Relaxed structures: CrIr5

In CrIr5, every Ir atom was replaced by Co or Ru. Each began in the structure of CrIr5, and the atoms and the lattice relaxed within its symmetry.

CrRu5 (P-62m), relaxed in PBEsol (Quantum ESPRESSO):
{"group": "P-62m", "cell": {"a": 4.627, "c": 4.206}, "sites": [["Cr", "1a", 0, 0, 0], ["Ru", "2c", "1/3", "2/3", 0], ["Ru", "3g", 0, 0.3285, 0.5]]}
